Relaxed structures: TiSi2O6

A uniaxial stress strained TiSi2O6 along [010]. Positive strain is tensile. Indices refer to the conventional cell of the ordered crystal (C2). The atoms and the rest of the lattice relaxed, so that the only stress is the imposed one.

TiSi2O6 (C2), -0.8% uniaxial strain along [010], relaxed in PBEsol (VASP):
{"group": "C2", "cell": {"a": 9.409, "b": 4.926, "c": 5.681, "beta": 91.49}, "sites": [["O", "4c", 0.0977, 0.3305, 0.2052], ["O", "4c", 0.1252, 0.7463, 0.8402], ["O", "4c", 0.2227, 0.9201, 0.4296], ["Si", "4c", 0.2431, 0.2314, 0.3401], ["Ti", "2a", 0, 0.5432, 0]]}

TiSi2O6 (C2), +0.8% uniaxial strain along [010], relaxed in PBEsol (VASP):
{"group": "C2", "cell": {"a": 9.396, "b": 5.005, "c": 5.695, "beta": 91.26}, "sites": [["O", "4c", 0.0983, 0.3284, 0.204], ["O", "4c", 0.1246, 0.7385, 0.8401], ["O", "4c", 0.2216, 0.9308, 0.4379], ["Si", "4c", 0.2433, 0.2337, 0.3409], ["Ti", "2a", 0, 0.5372, 0]]}

TiSi2O6 (C2), +1.6% uniaxial strain along [010], relaxed in PBEsol (VASP):
{"group": "C2", "cell": {"a": 9.39, "b": 5.045, "c": 5.7, "beta": 91.11}, "sites": [["O", "4c", 0.0983, 0.3271, 0.2037], ["O", "4c", 0.1246, 0.7346, 0.8404], ["O", "4c", 0.221, 0.9363, 0.4425], ["Si", "4c", 0.2433, 0.2348, 0.3412], ["Ti", "2a", 0, 0.5343, 0]]}

TiSi2O6 (C2), +1.6% uniaxial strain along [010], other dimensions held, relaxed in PBEsol (VASP):
{"group": "C2", "cell": {"a": 9.403, "b": 5.045, "c": 5.688, "beta": 91.38}, "sites": [["O", "4c", 0.099, 0.3275, 0.2026], ["O", "4c", 0.1239, 0.7351, 0.839], ["O", "4c", 0.2211, 0.9353, 0.4411], ["Si", "4c", 0.2438, 0.2344, 0.3412], ["Ti", "2a", 0, 0.5355, 0]]}
